Relaxed structures: Sr2ZrTiO6

Biaxial strain was applied to Sr2ZrTiO6 in the (110) plane. Positive strain is tensile. The atoms and the rest of the lattice relaxed, so that the only stress is the imposed one.

Sr2ZrTiO6 (I4/m), -3% biaxial strain in the (110) plane, relaxed in PBE (Quantum ESPRESSO):
{"group": "C2/m", "cell": {"a": 7.795, "b": 7.912, "c": 5.645, "beta": 133.41}, "sites": [["O", "4g", 0, 0.2423, 0], ["O", "4i", 0.1956, 0, 0.907], ["O", "4i", 0.2132, 0.5, 0.5119], ["Sr", "4h", 0, 0.2475, 0.5], ["Ti", "2a", 0, 0, 0], ["Zr", "2b", 0, 0.5, 0]]}

Sr2ZrTiO6 (I4/m), -1.5% biaxial strain in the (110) plane, relaxed in PBE (Quantum ESPRESSO):
{"group": "C2/m", "cell": {"a": 7.915, "b": 8.034, "c": 5.661, "beta": 134.23}, "sites": [["O", "4g", 0, 0.2427, 0], ["O", "4i", 0.1974, 0, 0.9101], ["O", "4i", 0.2134, 0.5, 0.5134], ["Sr", "4h", 0, 0.2488, 0.5], ["Ti", "2a", 0, 0, 0], ["Zr", "2b", 0, 0.5, 0]]}

Sr2ZrTiO6 (I4/m), +1.5% biaxial strain in the (110) plane, relaxed in PBE (Quantum ESPRESSO):
{"group": "C2/m", "cell": {"a": 7.967, "b": 8.279, "c": 5.695, "beta": 134.26}, "sites": [["O", "4g", 0, 0.2437, 0], ["O", "4i", 0.1977, 0, 0.9114], ["O", "4i", 0.214, 0.5, 0.5139], ["Sr", "4h", 0, 0.249, 0.5], ["Ti", "2a", 0, 0, 0], ["Zr", "2b", 0, 0.5, 0]]}

Sr2ZrTiO6 (I4/m), +3% biaxial strain in the (110) plane, relaxed in PBE (Quantum ESPRESSO):
{"group": "C2/m", "cell": {"a": 7.906, "b": 8.401, "c": 5.711, "beta": 133.56}, "sites": [["O", "4g", 0, 0.2444, 0], ["O", "4i", 0.1969, 0, 0.911], ["O", "4i", 0.2143, 0.5, 0.513], ["Sr", "4h", 0, 0.2481, 0.5], ["Ti", "2a", 0, 0, 0], ["Zr", "2b", 0, 0.5, 0]]}

Sr2ZrTiO6 (I4/m), +3% biaxial strain in the (110) plane, other dimensions held, relaxed in PBE (Quantum ESPRESSO):
{"group": "C2/m", "cell": {"a": 8.036, "b": 8.401, "c": 5.768, "beta": 134.15}, "sites": [["O", "4g", 0, 0.2442, 0], ["O", "4i", 0.2012, 0, 0.9191], ["O", "4i", 0.2172, 0.5, 0.5132], ["Sr", "4h", 0, 0.2491, 0.5], ["Ti", "2a", 0, 0, 0], ["Zr", "2b", 0, 0.5, 0]]}
